Relaxed structures: WMoSe3Te

Sheets with different numbers of (001) layers were taken from layered WMoSe3Te, stacked as in the bulk. Indices refer to the conventional cell of the ordered crystal (Pmc21). Each sheet stands free in vacuum, and its atoms and in-plane lattice relaxed.

A sheet of WMoSe3Te (Pmc21), 1 layer, relaxed in PBE+D3(BJ) (VASP):
6
Lattice="3.3431 0 0 0 5.7713 0 0 0 16.5551" pbc="T T F"
Te 0 3.839 6.49
Se 1.672 0.963 6.717
Mo 0 1.897 8.379
W 1.672 4.837 8.39
Se 0 3.841 10.021
Se 1.672 0.971 10.061

A sheet of WMoSe3Te (Pmc21), 2 layers, relaxed in PBE+D3(BJ) (VASP):
12
Lattice="3.3401 0 0 0 5.7668 0 0 0 23.0892" pbc="T T F"
Te 0 3.833 6.472
Se 1.67 0.963 6.703
Mo 0 1.896 8.367
W 1.67 4.83 8.37
Se 1.67 0.962 10.042
Se 0 3.845 10.009
Te 0 1.931 13.049
Se 1.67 4.806 13.258
W 1.67 0.931 14.941
Mo 0 3.876 14.929
Se 0 1.931 16.571
Se 1.67 4.796 16.611
